Computed properties of TaMoN2 (P321)

The starting structure is that of TaN (P-62m), with 1/2 of the Ta replaced by Mo in one ordered arrangement.

Structure relaxed by r2SCAN in our DFT code. Relaxed separately: the hybrid HSE06 (our DFT code).

Computing times, on virtual CPUs of a shared AMD EPYC server
Method | k-points | One run
r2SCAN (our DFT code) | 7×7×6 | 44 s on 1 CPU
r2SCAN+SOC (our DFT code) | 7×7×6 | 75 s on 2 CPUs
HSE06 (our DFT code) | 7×7×6 | 60 s on 6 CPUs
HSEsol+SOC (our DFT code) | 7×7×6 | 3.6 min on 16 CPUs
One run is the wall time to compute the 12-atom cell from scratch, at fixed geometry with those k-points, plus any analysis of its bands, orbitals and charges, which differs between methods.

The resistivity is only the part that phonons cause in a perfect, ordered crystal, by the Boltzmann equation with harmonic phonons and no thermal expansion. In tests, half of 74 compounds measured 1.1 to 2 times r2SCAN's value, or 1.2 to 2.1 times PBEsol's, in part from their defects. A quarter measured more, carbides often several times as much, and a few about a third less than was computed. Spin-orbit coupling is left out, and can matter with Ta: in tests with Ta, W, Re, Ir and Pt, leaving it out put the resistivity 4 to 36% low. With a mean free path under about 3 nm a real metal's resistivity begins to saturate. That is left out, and may be why PBEsol puts titanium's and vanadium's about 25% high. Vanadium's is 60% high in r2SCAN, which makes its coupling too strong. The mean over directions is the inverse of the mean conductivity, and is near a polycrystal's value. HSE06 tends to make a metal's bands too wide and its moments too large, so a GGA is often nearer to measurement.

The crystal is trigonal, P321 (No. 150), with a = 5.170 Å, c = 5.757 Å. Its sites are N 3e (0, 0.3885, 0), 3f (0, 0.3856, 1/2); Mo 2d (2/3, 1/3, 0.249), 1b (0, 0, 1/2); Ta 1a (0, 0, 0), 2d (1/3, 2/3, 0.252).

At 0 K, r2SCAN finds no imaginary vibration in a supercell of 96 atoms.

Formation energy (eV/atom): r2SCAN gives −0.832, HSE06 gives −0.729
Volume per atom (Å³): r2SCAN gives 11.11, HSE06 gives 10.94
Resistivity from phonons at 300 K (mean over directions), in μΩ cm: r2SCAN gives 144.1

It has no band gap in r2SCAN, and the states at the Fermi level are mainly Mo d and Ta d. It has none in HSE06 or HSEsol+SOC either. Local-orbital PBEsol in the program SIESTA disagrees on the formation energy, giving −1.089 eV/atom.